GeSiSb2Cl2 (Pmm2)

This crystal was derived from GeSiAs2Cl2 (Pmm2; itself made from GeS2 by substitution) by replacing As by Sb.

How was it computed?
We optimised the atoms and lattice with plane-wave r2SCAN+D3(BJ) in VASP, keeping the symmetry.

Computing times, on virtual CPUs of a shared server
Method | k-points | One run
r2SCAN+D3(BJ) (VASP) | 10×10×3 | not given
r2SCAN+D3(BJ) (GPAW) | 10×10×3 | 2.9 min on 8 CPUs
r2SCAN+rVV10 (VASP) | 10×10×3 | not given
One run is the wall time to compute the 6-atom cell from scratch, at fixed geometry with those k-points, plus any analysis of its bands, orbitals and charges, which differs between methods.

A machine-learned potential finds that this structure, once disturbed, distorts and gains at least 212 meV per atom. The density of states is a broadened average over interpolated bands, and can be 20% or more from the value at the Fermi level itself.

Where are the atoms?
The crystal is orthorhombic (Pmm2). Its primitive cell in JSON:
{"lattice_angstrom": [[3.8878, 0.0, 0.0], [0.0, 3.9682, 0.0], [0.0, 0.0, 11.4965]], "species": ["Si", "Cl", "Cl", "Ge", "Sb", "Sb"], "fractional": [[0.0, 0.0, 0.4845], [0.0, 0.5, 0.8693], [0.0, 0.5, 0.3794], [0.5, 0.5, 0.9961], [0.5, 0.0, 0.6275], [0.5, 0.0, 0.1433]]}

What does the calculation predict?
Method | Formation energy (eV/atom) | Volume per atom (Å³) | Density of states at E_F (states/eV per atom)
r2SCAN+D3(BJ) | 0.026 | 29.56 | 0.36

It has no band gap in r2SCAN+D3(BJ).

What is known of its stability?
In r2SCAN+D3(BJ) it is unstable against its elements.